Relaxed structures: Ag3Sb

Films of Ag3Sb with (100) faces were cut to different thicknesses. Each has the bulk's composition, and bare surfaces. The in-plane lattice was held at the bulk's, and all atoms relaxed.

The (100) surface of Ag3Sb (Pmmn), 4.8 Å film, relaxed in PBEsol (VASP):
8
Lattice="5.9019 0 0 0 5.2455 0 0 0 15.4062" pbc="T T F"
Ag 1.494 0.838 6.533
Ag 4.408 0.838 6.533
Ag 2.951 3.47 6.538
Sb 0 3.555 6.484
Sb 2.951 1.691 8.922
Ag 0 1.776 8.868
Ag 1.457 4.407 8.874
Ag 4.445 4.407 8.874

The (100) surface of Ag3Sb (Pmmn), 7.2 Å film, relaxed in PBEsol (VASP):
12
Lattice="5.9019 0 0 0 5.2455 0 0 0 17.8124" pbc="T T F"
Sb 0 3.483 6.307
Ag 1.455 0.816 6.603
Ag 4.447 0.816 6.603
Ag 2.951 3.542 6.566
Sb 2.951 1.736 8.906
Ag 0 1.857 8.906
Ag 1.397 4.362 8.906
Ag 4.505 4.362 8.906
Ag 1.455 0.816 11.21
Ag 4.447 0.816 11.21
Ag 2.951 3.542 11.246
Sb 0 3.483 11.505

The (100) surface of Ag3Sb (Pmmn), 9.6 Å film, relaxed in PBEsol (VASP):
16
Lattice="5.9019 0 0 0 5.2455 0 0 0 20.2187" pbc="T T F"
Sb 0 3.52 6.461
Ag 1.452 0.821 6.563
Ag 4.45 0.821 6.563
Ag 2.951 3.571 6.552
Sb 2.951 1.753 8.82
Ag 0 1.776 8.929
Ag 1.437 4.404 8.952
Ag 4.465 4.404 8.952
Ag 1.514 0.841 11.267
Ag 4.388 0.841 11.267
Ag 2.951 3.469 11.289
Sb 0 3.492 11.399
Ag 0 1.674 13.666
Ag 1.499 4.424 13.656
Ag 4.403 4.424 13.656
Sb 2.951 1.726 13.758

The (100) surface of Ag3Sb (Pmmn), 12.0 Å film, relaxed in PBEsol (VASP):
20
Lattice="5.9019 0 0 0 5.2455 0 0 0 22.6249" pbc="T T F"
Sb 0 3.481 6.411
Ag 2.951 3.532 6.549
Ag 1.468 0.83 6.571
Ag 4.434 0.83 6.571
Sb 2.951 1.733 8.904
Ag 0 1.778 8.908
Ag 1.437 4.401 8.911
Ag 4.465 4.401 8.911
Ag 1.478 0.814 11.312
Ag 4.424 0.814 11.312
Sb 0 3.477 11.312
Ag 2.951 3.54 11.312
Sb 2.951 1.733 13.721
Ag 0 1.778 13.716
Ag 1.437 4.401 13.714
Ag 4.465 4.401 13.714
Ag 1.468 0.83 16.054
Ag 4.434 0.83 16.054
Ag 2.951 3.532 16.076
Sb 0 3.481 16.213
